Ta2AgPd3Cu2 (I4/mmm)

Ta2AgPd3Cu2 was modelled from TaAu2Cu (P4/mmm) by replacing Au by Ag, then replacing 75% of the Ag by Pd in an ordered pattern.

How was it computed?
VASP relaxed the cell in r2SCAN, with PBE PAW potentials (Cu, Pd, Ag, Ta_pv), a 500 eV cutoff, Gaussian smearing of 0.1 eV. A copy was also relaxed with PBEsol (Quantum ESPRESSO) and the machine-learned potential MACE-MPA-0.

Computing times, on virtual CPUs of a shared Intel Xeon server
Method | k-points | One run
r2SCAN (VASP) | 6×6×6 | not given
PBEsol (Quantum ESPRESSO) | 6×6×6 | 4.1 min on 16 CPUs
MACE-MPA-0 | n/a | under 1 s on 1 CPU
One run is the wall time to compute the 16-atom cell from scratch, at fixed geometry with those k-points, plus any analysis of its bands, orbitals and charges, which differs between methods.

The density of states is a broadened average over interpolated bands, and can be 20% or more from the value at the Fermi level itself.

Where are the atoms?
The crystal is tetragonal (I4/mmm). Its primitive cell in POSCAR format:
Ta2AgPd3Cu2
1.0
0 5.6745 0
-5.6745 0 0
2.8372 2.8372 7.4439
Cu Ta Pd Ag
4 4 6 2
Direct
0.75 0.25 0.5
0.75 0.75 0.5
0.25 0.25 0.5
0.25 0.75 0.5
0.0022 0.9978 0
0.0022 0.5022 0
0.4978 0.9978 0
0.4978 0.5022 0
0.1172 0.8828 0.2655
0.1181 0.3819 0.2639
0.6181 0.8819 0.2639
0.8819 0.6181 0.7361
0.3819 0.1181 0.7361
0.3828 0.6172 0.7345
0.6112 0.3888 0.2776
0.8888 0.1112 0.7224

What is known of its stability?
At 0 K, MACE-MPA-0 finds no imaginary vibration in a supercell of 64 atoms.

What does the calculation predict?
Property | r2SCAN | PBEsol | MACE-MPA-0
Formation energy (eV/atom) | −0.126 | −0.156 | −0.137
Volume per atom (Å³) | 14.98 | 14.64 | 15.39
Bulk modulus (GPa) | n/a | n/a | 150
Density of states within 0.4 eV of E_F (states/eV per atom) | 0.51 | 0.53 | n/a

It has no band gap in r2SCAN, and the states at the Fermi level are mainly Ta d and Pd d.